Relaxed structures: LaLuO3

In LaLuO3, one Lu atom in 8 was replaced by Ti, Y or Hf. All runs used one cell of 40 atoms, in which the atoms and the lattice relaxed.

Ti substituting for Lu in LaLuO3 (Pnma), 1 in 8, spin-polarized, relaxed in HSE06:
40
Lattice="-5.9881 -0.014 -5.7969 5.9639 0.0374 -5.7721 -0.0359 -8.3315 0.0167" pbc="T T T"
O 0.201 -1.975 -10.935
O -1.18 -7.887 -9.873
O -1.204 -4.709 -9.799
La 0.251 -6.279 -8.802
La -0.324 -2.043 -8.611
O -3.318 -6.248 -7.975
O 2.622 -6.224 -7.958
O 1.146 -3.555 -7.536
O 1.167 -0.525 -7.544
O -1.86 -3.579 -6.897
O 4.143 -3.609 -6.9
O -1.831 -0.522 -6.923
O 4.207 -0.448 -6.884
O -0.38 -6.243 -6.52
La -3.356 -2.017 -5.861
La 2.688 -2.046 -5.856
Lu -0.03 -4.154 -5.776
Lu -0.012 0.012 -5.784
La -2.748 -6.262 -5.696
La 3.296 -6.291 -5.691
O 0.32 -2.065 -5.032
O -4.267 -7.86 -4.668
O -4.203 -4.7 -4.652
O 1.8 -4.729 -4.655
O 1.771 -7.786 -4.629
O -1.227 -7.784 -4.009
O -1.206 -4.753 -4.016
O -2.682 -2.085 -3.594
O 3.258 -2.06 -3.577
La 0.264 -6.265 -2.941
Lu -3.012 -4.173 -2.89
Lu 2.964 -4.147 -2.878
Lu -2.994 -0.007 -2.898
Lu 2.982 0.019 -2.886
La -0.311 -2.029 -2.751
O 1.144 -3.599 -1.754
O 1.12 -0.421 -1.679
O -0.261 -6.333 -0.617
Lu -0.018 -4.166 0.008
Ti 0 0 0

Ti substituting for Lu in LaLuO3 (Pnma), 1 in 8, spin-polarized, relaxed in PBEsol:
40
Lattice="-5.9454 -0.019 -5.7642 5.9281 0.0406 -5.7464 -0.0417 -8.2479 0.0155" pbc="T T T"
O 0.162 -1.945 -10.906
O -1.182 -7.813 -9.823
O -1.192 -4.651 -9.747
La 0.253 -6.217 -8.751
La -0.331 -2.026 -8.566
O -3.282 -6.189 -7.933
O 2.609 -6.159 -7.929
O 1.143 -3.523 -7.494
O 1.169 -0.518 -7.502
O 4.119 -3.582 -6.871
O -1.843 -3.541 -6.867
O -1.805 -0.522 -6.894
O 4.198 -0.415 -6.847
O -0.377 -6.18 -6.482
La -3.354 -1.981 -5.829
La 2.668 -2.03 -5.831
Lu -0.009 0.011 -5.755
La -2.727 -6.196 -5.664
La 3.295 -6.245 -5.666
Lu -0.03 -4.113 -5.748
O 0.318 -2.047 -5.013
O -4.257 -7.811 -4.648
O 1.746 -7.705 -4.601
O 1.784 -4.685 -4.628
O -4.178 -4.644 -4.624
O -1.228 -7.708 -3.994
O -1.202 -4.704 -4.001
O -2.668 -2.067 -3.566
O 3.223 -2.038 -3.562
La 0.272 -6.2 -2.929
Lu -2.994 -4.133 -2.874
Lu 2.943 -4.104 -2.865
Lu -2.973 -0.009 -2.882
Lu 2.964 0.02 -2.873
La -0.312 -2.01 -2.744
O 1.133 -3.575 -1.748
O 1.123 -0.414 -1.672
O -0.221 -6.281 -0.589
Lu -0.021 -4.124 0.008
Ti 0 0 0

Ti substituting for Lu in LaLuO3 (Pnma), 1 in 8, spin-polarized, relaxed in r2SCAN:
40
Lattice="-5.9834 -0.016 -5.8039 5.9621 0.0377 -5.782 -0.0376 -8.3044 0.0156" pbc="T T T"
O 0.167 -1.967 -10.981
O -1.184 -7.875 -9.88
O -1.197 -4.666 -9.807
La 0.248 -6.257 -8.804
La -0.324 -2.042 -8.629
O -3.292 -6.229 -8.004
O 2.637 -6.203 -7.991
O 1.169 -0.511 -7.554
O 1.143 -3.565 -7.55
O -1.86 -3.586 -6.906
O 4.137 -3.627 -6.908
O -1.825 -0.511 -6.934
O 4.208 -0.424 -6.895
O -0.363 -6.222 -6.511
La -3.358 -2.008 -5.862
La 2.69 -2.046 -5.86
Lu -0.029 -4.141 -5.785
Lu -0.011 0.011 -5.793
La 3.299 -6.275 -5.708
La -2.749 -6.237 -5.711
O 0.304 -2.06 -5.06
O -4.267 -7.858 -4.675
O -4.196 -4.656 -4.662
O 1.801 -4.697 -4.664
O 1.766 -7.772 -4.636
O -1.228 -7.772 -4.016
O -1.202 -4.718 -4.021
O -2.696 -2.08 -3.579
O 3.233 -2.053 -3.567
La 0.265 -6.241 -2.941
Lu -3.01 -4.16 -2.894
Lu 2.962 -4.133 -2.883
Lu -2.992 -0.008 -2.902
Lu 2.981 0.019 -2.891
La -0.307 -2.026 -2.767
O 1.138 -3.616 -1.763
O 1.125 -0.407 -1.69
O -0.226 -6.315 -0.589
Lu -0.019 -4.152 0.008
Ti 0 0 0

Y substituting for Lu in LaLuO3 (Pnma), 1 in 8, relaxed in HSE06:
40
Lattice="-6.0189 0.0023 -5.8197 6.017 -0.0045 -5.8178 0.0047 -8.4159 -0.0015" pbc="T T T"
O 0.339 -2.125 -10.9
O -1.184 -4.764 -9.864
O -1.186 -7.84 -9.846
La 0.3 -6.303 -8.811
La -0.296 -2.113 -8.628
O -3.338 -6.311 -8.008
O 2.688 -6.313 -8.006
O 1.183 -3.664 -7.594
O 1.178 -0.559 -7.595
O -1.822 -3.659 -6.957
O 4.191 -3.653 -6.953
O -1.828 -0.558 -6.951
O 4.175 -0.576 -6.96
O -0.316 -6.312 -6.53
La -3.297 -2.114 -5.912
La 2.709 -2.111 -5.911
Lu 0.001 -4.209 -5.819
Lu -0.001 -0.001 -5.819
La -2.706 -6.307 -5.728
La 3.3 -6.304 -5.727
O 0.319 -2.106 -5.109
O 1.831 -7.86 -4.688
O -4.172 -7.842 -4.679
O -4.188 -4.765 -4.686
O 1.825 -4.759 -4.682
O -1.175 -7.859 -4.044
O -1.18 -4.754 -4.045
O -2.685 -2.105 -3.633
O 3.341 -2.107 -3.631
La 0.299 -6.305 -3.011
Lu -3.007 -4.207 -2.911
Lu 3.011 -4.21 -2.91
Lu -3.009 0.001 -2.91
Lu 3.009 -0.002 -2.909
La -0.297 -2.115 -2.828
O 1.187 -3.654 -1.775
O 1.189 -0.578 -1.793
O -0.336 -6.293 -0.739
Lu 0.002 -4.208 -0.001
Y 0 0 0

Y substituting for Lu in LaLuO3 (Pnma), 1 in 8, relaxed in PBEsol:
40
Lattice="-5.9842 0.0023 -5.789 5.9822 -0.0051 -5.787 0.0051 -8.3396 -0.002" pbc="T T T"
O 0.333 -2.11 -10.842
O -1.184 -7.766 -9.795
O -1.181 -4.717 -9.816
La 0.307 -6.244 -8.764
La -0.302 -2.095 -8.58
O -3.311 -6.254 -7.97
O 2.683 -6.257 -7.968
O 1.18 -3.637 -7.551
O 1.175 -0.55 -7.551
O -1.808 -3.633 -6.924
O 4.17 -3.623 -6.921
O -1.814 -0.55 -6.919
O 4.151 -0.574 -6.93
O -0.304 -6.255 -6.49
La -3.284 -2.097 -5.882
La 2.684 -2.094 -5.88
Lu 0.002 -4.171 -5.789
Lu -0.001 -0.001 -5.788
La -2.681 -6.249 -5.698
La 3.288 -6.245 -5.696
O 0.307 -2.088 -5.088
O 1.817 -7.792 -4.659
O -4.167 -4.719 -4.657
O 1.811 -4.71 -4.654
O -4.148 -7.769 -4.648
O -1.172 -7.792 -4.027
O -1.176 -4.705 -4.027
O -2.679 -2.086 -3.61
O 3.315 -2.088 -3.608
La 0.305 -6.247 -2.998
Lu -2.99 -4.169 -2.896
Lu 2.994 -4.172 -2.894
Lu -2.992 0.001 -2.895
Lu 2.991 -0.003 -2.893
La -0.304 -2.099 -2.814
O 1.184 -3.625 -1.762
O 1.187 -0.576 -1.783
O -0.33 -6.232 -0.736
Lu 0.003 -4.17 -0.001
Y 0 0 0

Y substituting for Lu in LaLuO3 (Pnma), 1 in 8, relaxed in r2SCAN:
40
Lattice="-6.0204 0.0025 -5.8272 6.0184 -0.0048 -5.8251 0.0051 -8.3913 -0.0017" pbc="T T T"
O 0.325 -2.125 -10.926
O -1.184 -4.733 -9.876
O -1.186 -7.83 -9.85
La 0.301 -6.282 -8.813
La -0.296 -2.107 -8.643
O -3.322 -6.293 -8.037
O 2.709 -6.295 -8.035
O 1.183 -3.674 -7.605
O 1.176 -0.537 -7.608
O -1.823 -3.669 -6.965
O 4.191 -3.658 -6.961
O 4.168 -0.561 -6.968
O -1.831 -0.537 -6.957
O -0.294 -6.293 -6.517
La -3.296 -2.11 -5.913
La 2.708 -2.106 -5.911
Lu 0.002 -4.197 -5.827
Lu -0.001 -0.001 -5.826
La -2.705 -6.288 -5.743
La 3.299 -6.284 -5.741
O 0.298 -2.101 -5.137
O 1.834 -7.856 -4.697
O -4.165 -7.833 -4.686
O -4.188 -4.735 -4.693
O 1.826 -4.724 -4.689
O -1.173 -7.857 -4.046
O -1.18 -4.719 -4.049
O -2.706 -2.099 -3.619
O 3.325 -2.101 -3.617
La 0.299 -6.286 -3.011
Lu -3.008 -4.194 -2.914
Lu 3.012 -4.198 -2.913
Lu -3.01 0.001 -2.914
Lu 3.009 -0.002 -2.913
La -0.298 -2.111 -2.841
O 1.187 -3.661 -1.778
O 1.189 -0.564 -1.804
O -0.322 -6.269 -0.728
Lu 0.003 -4.196 -0.001
Y 0 0 0

Hf substituting for Lu in LaLuO3 (Pnma), 1 in 8, spin-polarized, relaxed in HSE06:
40
Lattice="-5.9933 -0.0316 -5.8284 5.9801 0.0457 -5.8148 -0.0538 -8.3525 0.01" pbc="T T T"
O 0.185 -2.028 -10.965
O -1.204 -4.732 -9.861
O -1.178 -7.89 -9.847
La 0.25 -6.257 -8.803
La -0.342 -2.066 -8.629
O -3.334 -6.277 -8.013
O 2.619 -6.236 -8.022
O 1.136 -3.604 -7.593
O 1.179 -0.535 -7.588
O -1.857 -3.602 -6.956
O -1.835 -0.537 -6.954
O 4.139 -3.619 -6.95
O 4.203 -0.471 -6.938
O -0.386 -6.259 -6.535
La 2.684 -2.075 -5.9
La -3.377 -2.025 -5.89
Lu -0.033 -4.169 -5.817
Lu -0.007 0.007 -5.822
La -2.751 -6.264 -5.733
La 3.31 -6.314 -5.744
O 0.319 -2.08 -5.099
O -4.27 -7.867 -4.695
O 1.768 -7.801 -4.679
O -4.206 -4.72 -4.683
O 1.79 -4.737 -4.677
O -1.246 -7.804 -4.046
O -1.203 -4.735 -4.04
O -2.686 -2.102 -3.611
O 3.267 -2.062 -3.621
La 0.275 -6.273 -3.004
Lu -3.024 -4.192 -2.909
Lu 2.963 -4.153 -2.902
Lu -2.997 -0.016 -2.914
Lu 2.99 0.023 -2.907
La -0.317 -2.082 -2.83
O 1.137 -3.607 -1.772
O 1.111 -0.448 -1.786
O -0.252 -6.31 -0.668
Lu -0.027 -4.176 0.005
Hf 0 0 0

Hf substituting for Lu in LaLuO3 (Pnma), 1 in 8, spin-polarized, relaxed in PBEsol:
40
Lattice="-5.9665 -0.0168 -5.7837 5.9614 0.0311 -5.7784 -0.0335 -8.2769 0.0102" pbc="T T T"
O 0.203 -1.997 -10.912
O -1.185 -7.8 -9.829
O -1.177 -4.659 -9.78
La 0.278 -6.199 -8.749
La -0.338 -2.056 -8.572
O -3.29 -6.213 -7.957
O 2.629 -6.183 -7.979
O 1.151 -3.578 -7.538
O 1.188 -0.533 -7.531
O -1.834 -3.581 -6.901
O 4.14 -3.599 -6.903
O -1.793 -0.542 -6.929
O 4.199 -0.446 -6.878
O -0.354 -6.201 -6.487
La 2.668 -2.064 -5.865
La -3.333 -2.015 -5.851
Lu -0.019 -4.131 -5.776
Lu -0.003 0.007 -5.781
La -2.706 -6.199 -5.686
La 3.294 -6.247 -5.701
O 0.315 -2.062 -5.065
O -4.237 -7.817 -4.674
O 1.796 -4.682 -4.651
O 1.754 -7.72 -4.623
O -4.179 -4.664 -4.649
O -1.227 -7.73 -4.021
O -1.19 -4.684 -4.014
O -2.667 -2.079 -3.573
O 3.251 -2.049 -3.595
La 0.299 -6.207 -2.98
Lu -3 -4.147 -2.887
Lu 2.964 -4.123 -2.884
Lu -2.983 -0.008 -2.892
Lu 2.981 0.016 -2.889
La -0.317 -2.064 -2.803
O 1.138 -3.604 -1.772
O 1.146 -0.463 -1.722
O -0.242 -6.266 -0.639
Lu -0.017 -4.138 0.005
Hf 0 0 0

Hf substituting for Lu in LaLuO3 (Pnma), 1 in 8, spin-polarized, relaxed in r2SCAN:
40
Lattice="-5.9942 -0.0236 -5.8287 5.9849 0.0383 -5.8191 -0.0431 -8.3341 0.0105" pbc="T T T"
O 0.171 -2.016 -10.997
O -1.186 -7.873 -9.881
O -1.19 -4.686 -9.855
La 0.259 -6.24 -8.801
La -0.335 -2.068 -8.637
O 2.644 -6.224 -8.053
O -3.302 -6.259 -8.032
O 1.144 -3.617 -7.597
O 1.188 -0.522 -7.587
O -1.85 -3.617 -6.955
O -1.814 -0.528 -6.973
O 4.146 -3.639 -6.949
O 4.216 -0.451 -6.939
O -0.355 -6.244 -6.517
La 2.691 -2.078 -5.9
La -3.358 -2.027 -5.889
Lu -0.026 -4.16 -5.819
Lu -0.005 0.007 -5.824
La 3.306 -6.293 -5.748
La -2.743 -6.242 -5.737
O 0.303 -2.076 -5.12
O -4.268 -7.868 -4.698
O 1.762 -7.791 -4.664
O -4.199 -4.68 -4.688
O 1.798 -4.702 -4.683
O -1.241 -7.798 -4.05
O -1.196 -4.702 -4.04
O -2.696 -2.095 -3.584
O 3.249 -2.06 -3.605
La 0.282 -6.251 -3
Lu -3.019 -4.179 -2.909
Lu 2.971 -4.148 -2.904
Lu -2.997 -0.012 -2.914
Lu 2.992 0.019 -2.91
La -0.311 -2.08 -2.836
O 1.138 -3.633 -1.782
O 1.133 -0.447 -1.757
O -0.224 -6.303 -0.64
Lu -0.022 -4.167 0.005
Hf 0 0 0
